Crystal record: In3Ga4As7 (R3m)

The starting structure is that of GaAs (F-43m), with 3/7 of the Ga replaced by In in one ordered arrangement.

The geometry is from PBE (VASP, 450 eV cutoff) under symmetry constraints. Values from the machine-learned potential PET-MAD-S 1.6 follow a separate relaxation.

Computing times, on virtual CPUs of a shared server
Method | k-points | One run
PBE (VASP) | 6×6×6 | 2.6 min on 6 CPUs
SCAN (VASP) | 6×6×6 | 19 min on 8 CPUs
PET-MAD-S 1.6 | n/a | under 1 s on 1 CPU
One run is the wall time to compute the 14-atom cell from scratch, at fixed geometry with those k-points, plus any analysis of its bands, orbitals and charges, which differs between methods.

The crystal is trigonal (R3m). Its primitive cell in POSCAR format:
In3Ga4As7
1.0
-4.2028 0 0
-2.1014 -3.6398 0
-2.1014 1.2133 24.0537
Ga As In
4 7 3
Direct
0.0008 0.9996 0.9988
0.8594 0.5703 0.7109
0.2835 0.8583 0.5748
0.1421 0.429 0.2869
0.0696 0.9652 0.8956
0.5045 0.2478 0.7433
0.9286 0.5357 0.6071
0.3523 0.8238 0.4715
0.7872 0.1064 0.3192
0.2109 0.3945 0.1836
0.6459 0.6771 0.0312
0.4304 0.2848 0.8544
0.7131 0.1435 0.4304
0.5717 0.7141 0.1424

In has 4 As at 2.62 to 2.67 Å; Ga has 4 As at 2.48 to 2.55 Å.

Formation energy (eV/atom): PBE gives −0.271, PET-MAD-S 1.6 gives −0.388
Volume per atom (Å³): PBE gives 26.28, PET-MAD-S 1.6 gives 25.25
Bulk modulus (GPa): PET-MAD-S 1.6 gives 59

It has no band gap in PBE. The tight-binding model GFN1-xTB has no result, as it failed a test of convergence.

At 0 K, PET-MAD-S 1.6 finds no imaginary vibration in a supercell of 56 atoms.